Relaxed structures from a DFT study of Si on O's site in Dy2O3 (Ia-3)

They can include metastable forms and reference structures, such as a clean host or a free molecule. Learned potentials proposed many of the starting structures, and made any amorphous part.

A periodic cell (Dy32O47Si, charge -2), relaxed in DD-RSH-CAM:
80
Lattice="0 0 -10.5989 0 10.5989 0 10.5989 0 0" pbc="T T T"
Dy 0.008 0.006 -10.565
Dy 2.631 3.02 -10.555
Dy 7.917 7.635 -10.576
Dy 7.896 2.304 -10.548
Dy 10.559 5.375 -10.53
O 3.809 1.375 -9.582
O 1.475 6.72 -9.585
O 9.123 9.215 -9.582
O 6.765 3.93 -9.505
O 4.281 9.043 -9.307
O 9.537 1.515 -9.225
O 0.996 3.83 -9.223
O 6.352 6.754 -9.21
O 6.625 1.025 -9.143
O 3.936 4.253 -9.099
O 1.4 9.502 -9.14
O 9.202 6.382 -9.043
Dy 5.323 2.648 -8.288
Dy 0.013 7.937 -8.271
Dy 2.335 5.368 -7.994
Dy 3.051 10.54 -8.004
Dy 8.223 10.559 -8.005
Dy 7.645 5.252 -7.892
Dy 5.305 7.914 -7.626
Dy 0.028 2.614 -7.547
O 1.413 0.952 -7.038
O 4.379 1.367 -6.759
O 3.958 6.336 -6.796
O 6.653 9.498 -6.815
O 9.271 4.239 -6.703
O 1.064 6.79 -6.652
O 9.474 9.038 -6.745
O 6.393 3.744 -6.632
O 8.967 1.281 -6.498
O 1.68 3.983 -6.532
O 6.807 6.641 -6.361
O 3.818 9.18 -6.359
Dy 2.829 2.395 -5.509
Dy 10.593 10.517 -5.461
Dy 5.35 5.271 -5.291
Dy 2.655 7.585 -5.298
Dy 7.97 8.236 -5.312
Dy 5.323 10.55 -5.295
Dy 8.109 2.905 -5.184
Dy 0.134 5.064 -5.148
Si 0.585 2.152 -4.284
O 3.889 3.921 -4.294
O 9.148 6.67 -4.261
O 1.495 9.231 -4.29
O 6.802 1.34 -4.235
O 3.952 1.038 -3.859
O 4.264 6.764 -3.926
O 6.373 9.062 -3.926
O 9.227 9.5 -3.867
O 6.649 4.259 -3.763
O 1.407 6.36 -3.775
O 9.374 3.975 -3.683
Dy 5.309 2.632 -3.008
Dy 0.007 7.956 -3.021
Dy 7.692 0.007 -2.672
Dy 2.229 0.123 -2.743
Dy 2.962 5.206 -2.678
Dy 8.227 5.408 -2.626
Dy 5.255 7.965 -2.327
Dy 10.472 2.799 -1.948
O 3.88 9.592 -1.569
O 6.598 6.416 -1.456
O 9.16 1.042 -1.36
O 6.342 1.497 -1.387
O 4.248 3.773 -1.367
O 1.028 9.167 -1.419
O 1.369 4.38 -1.343
O 9.526 6.879 -1.346
O 3.768 6.649 -1.068
O 6.788 9.246 -1.062
O 1.461 1.425 -1.003
O 8.937 4.075 -0.883
Dy 5.266 0.013 -0.076
Dy 2.62 8.304 -0.083
Dy 5.289 5.302 -0.004

A periodic cell (Dy32O47Si, charge +3, atomic moments summing to 0.6 μB), relaxed in r2SCAN:
80
Lattice="0 0 -10.5989 0 10.5989 0 10.5989 0 0" pbc="T T T"
Dy 7.914 2.299 -10.581
Dy 0.033 10.562 -10.575
O 3.829 1.393 -9.596
O 6.804 3.932 -9.582
O 1.503 6.724 -9.61
O 9.088 9.227 -9.57
O 6.365 6.807 -9.272
O 4.285 9.124 -9.268
O 1.103 3.873 -9.232
O 3.97 4.298 -9.194
O 6.68 1.032 -9.126
O 9.536 1.477 -9.102
O 9.242 6.365 -9.122
O 1.388 9.557 -9.09
Dy 5.29 2.674 -8.346
Dy 0.021 7.942 -8.338
Dy 2.459 5.421 -8.103
Dy 8.255 10.51 -8.059
Dy 3.036 0.01 -7.996
Dy 7.616 5.321 -8
Dy 0.09 2.703 -7.734
Dy 5.337 7.977 -7.658
O 1.432 1.097 -6.801
O 9.253 4.239 -6.814
O 3.967 6.401 -6.839
O 6.7 9.569 -6.795
O 4.346 1.472 -6.71
O 6.293 3.848 -6.73
O 1.085 6.785 -6.727
O 9.549 9.132 -6.722
O 6.825 6.684 -6.378
O 3.81 9.235 -6.38
O 9.522 1.654 -5.759
Dy 2.84 2.348 -5.405
Dy 10.574 5.477 -5.392
Dy 0.135 10.353 -5.383
Dy 7.734 3.038 -5.341
Dy 5.287 5.359 -5.343
Dy 2.711 7.61 -5.323
Dy 7.935 8.287 -5.305
Dy 5.296 10.559 -5.308
Si 0.023 2.663 -4.938
O 6.771 1.376 -4.312
O 3.825 3.957 -4.293
O 9.105 6.622 -4.268
O 1.586 9.231 -4.219
O 4.265 6.814 -3.953
O 3.864 1.096 -3.86
O 0.862 1.601 -3.939
O 9.619 3.581 -3.934
O 1.361 6.347 -3.862
O 6.386 9.113 -3.941
O 6.708 4.26 -3.839
O 9.299 9.525 -3.847
Dy 5.295 2.658 -2.997
Dy 0.03 7.94 -2.959
Dy 7.659 0.014 -2.681
Dy 2.989 5.316 -2.676
Dy 2.348 0 -2.614
Dy 8.278 5.316 -2.62
Dy 5.318 7.967 -2.341
Dy 10.598 2.646 -2.03
O 6.706 6.358 -1.554
O 1.389 4.283 -1.471
O 3.937 9.585 -1.545
O 9.23 1.02 -1.4
O 6.372 1.512 -1.414
O 4.268 3.824 -1.423
O 9.556 6.796 -1.395
O 1.059 9.123 -1.368
O 3.826 6.691 -1.08
O 6.818 9.247 -1.089
O 1.509 1.373 -1.019
O 9.104 3.94 -1.026
Dy 5.338 5.316 -0.062
Dy 5.318 0.012 -0.046
Dy 2.716 3.025 -0.022
Dy 0.016 5.361 -0.005
Dy 7.943 7.622 -0.041
Dy 2.696 8.308 -0.029
